Relaxed structures: WMoS3Se

Shear strain was applied to WMoS3Se between [1-100] and [11-20]. The strain is the decrease of the right angle between them, in hundredths of a radian. Only the atoms relaxed in the strained cells.

WMoS3Se (P3m1), +2.25% shear strain between [1-100] and [11-20], relaxed in PBE+D3(BJ) (VASP):
6
Lattice="2.7733 1.6218 0 -2.7375 1.5598 0 0 0 12.2721" pbc="T T T"
Se -0.001 0.009 1.438
Mo 0.936 1.602 3.161
S -0.001 0.01 4.701
S 0.937 1.592 7.607
W 0.036 3.18 9.172
S 0.937 1.592 10.737

WMoS3Se (P3m1), +4.5% shear strain between [1-100] and [11-20], relaxed in PBE+D3(BJ) (VASP):
6
Lattice="2.7912 1.6528 0 -2.7196 1.5288 0 0 0 12.2721" pbc="T T T"
Se -0.002 0.023 1.438
Mo 0.953 1.618 3.161
S -0.002 0.024 4.7
S 0.957 1.589 7.607
W 0.073 3.174 9.173
S 0.957 1.589 10.737

WMoS3Se (P3m1), +6.75% shear strain between [1-100] and [11-20], relaxed in PBE+D3(BJ) (VASP):
6
Lattice="2.8091 1.6838 0 -2.7017 1.4978 0 0 0 12.2721" pbc="T T T"
Se -0.005 0.035 1.439
Mo 0.969 1.633 3.161
S -0.005 0.037 4.7
S 0.977 1.587 7.607
W 0.11 3.169 9.172
S 0.977 1.587 10.736
